Relaxed structures: Mo

Films of Mo with (111) faces were cut to different thicknesses. Each has the bulk's composition, and bare surfaces. The in-plane lattice was held at the bulk's, and all atoms relaxed.

The (111) surface of Mo (Im-3m), 8.2 Å film, relaxed in PBE (Quantum ESPRESSO):
9
Lattice="4.4663 0 0 -2.2331 3.8679 0 0 0 20.3037" pbc="T T F"
Mo 0 2.579 6.772
Mo 2.233 1.289 7.483
Mo 0 0 8.209
Mo 0 2.579 9.234
Mo 2.233 1.289 10.152
Mo 0 0 11.07
Mo 0 2.579 12.094
Mo 2.233 1.289 12.821
Mo 0 0 13.532
